Relaxed structures: CsClF6

In CsClF6, one Cl atom in 4 was replaced by S, Se or Br. All runs used one cell of 32 atoms, in which the atoms and the lattice relaxed.

CsClF6 (R-3m), relaxed in r2SCAN (VASP):
{"group": "R-3m", "cell": {"a": 5.684, "c": 15.051}, "sites": [["Cl", "3b", 0, 0, 0.5], ["Cs", "3a", 0, 0, 0], ["F", "18h", 0.0341, 0.517, 0.0981]]}

CsClF6 (R-3m), relaxed in PBEsol (GPAW):
{"group": "R-3m", "cell": {"a": 5.711, "c": 15.265}, "sites": [["Cl", "3b", 0, 0, 0.5], ["Cs", "3a", 0, 0, 0], ["F", "18h", 0.0361, 0.518, 0.0989]]}

S substituting for Cl in CsClF6 (R-3m), 1 in 4, spin-polarized, relaxed in r2SCAN (VASP):
{"group": "R-3m", "cell": {"a": 11.348, "c": 14.938}, "sites": [["Cl", "9d", 0, 0.5, 0.5], ["Cs", "3a", 0, 0, 0], ["Cs", "9e", 0, 0.5, 0], ["F", "18h", 0.0657, 0.1315, 0.5608], ["F", "18h", 0.0928, 0.1856, 0.7435], ["F", "36i", 0.0114, 0.2482, 0.8953], ["S", "3b", 0, 0, 0.5]]}

S substituting for Cl in CsClF6 (R-3m), 1 in 4, spin-polarized, relaxed in PBEsol (GPAW):
{"group": "R-3m", "cell": {"a": 11.384, "c": 15.125}, "sites": [["Cl", "9d", 0, 0.5, 0.5], ["Cs", "3a", 0, 0, 0], ["Cs", "9e", 0, 0.5, 0], ["F", "18h", 0.0658, 0.1316, 0.5603], ["F", "18h", 0.0942, 0.1883, 0.744], ["F", "36i", 0.0117, 0.2478, 0.8946], ["S", "3b", 0, 0, 0.5]]}

Se substituting for Cl in CsClF6 (R-3m), 1 in 4, spin-polarized, relaxed in r2SCAN (VASP):
{"group": "R-3m", "cell": {"a": 11.37, "c": 15.149}, "sites": [["Cl", "9d", 0, 0.5, 0.5], ["Cs", "3a", 0, 0, 0], ["Cs", "9e", 0, 0.5, 0], ["F", "18h", 0.0761, 0.1522, 0.5696], ["F", "18h", 0.0915, 0.183, 0.7659], ["F", "36i", 0.0175, 0.2592, 0.9018], ["Se", "3b", 0, 0, 0.5]]}

Se substituting for Cl in CsClF6 (R-3m), 1 in 4, spin-polarized, relaxed in PBEsol (GPAW):
{"group": "R-3m", "cell": {"a": 11.434, "c": 15.366}, "sites": [["Cl", "9d", 0, 0.5, 0.5], ["Cs", "3a", 0, 0, 0], ["Cs", "9e", 0, 0.5, 0], ["F", "18h", 0.0758, 0.1516, 0.569], ["F", "18h", 0.0923, 0.1846, 0.7662], ["F", "36i", 0.0184, 0.2594, 0.9008], ["Se", "3b", 0, 0, 0.5]]}

Br substituting for Cl in CsClF6 (R-3m), 1 in 4, relaxed in r2SCAN (VASP):
{"group": "R-3m", "cell": {"a": 11.389, "c": 15.177}, "sites": [["Br", "3b", 0, 0, 0.5], ["Cl", "9d", 0, 0.5, 0.5], ["Cs", "3a", 0, 0, 0], ["Cs", "9e", 0, 0.5, 0], ["F", "18h", 0.0781, 0.1562, 0.5712], ["F", "18h", 0.0913, 0.1825, 0.7667], ["F", "36i", 0.0181, 0.2601, 0.9021]]}

Br substituting for Cl in CsClF6 (R-3m), 1 in 4, relaxed in PBEsol (GPAW):
{"group": "R-3m", "cell": {"a": 11.454, "c": 15.396}, "sites": [["Br", "3b", 0, 0, 0.5], ["Cl", "9d", 0, 0.5, 0.5], ["Cs", "3a", 0, 0, 0], ["Cs", "9e", 0, 0.5, 0], ["F", "18h", 0.0779, 0.1558, 0.571], ["F", "18h", 0.0919, 0.1838, 0.7674], ["F", "36i", 0.0192, 0.2606, 0.9012]]}
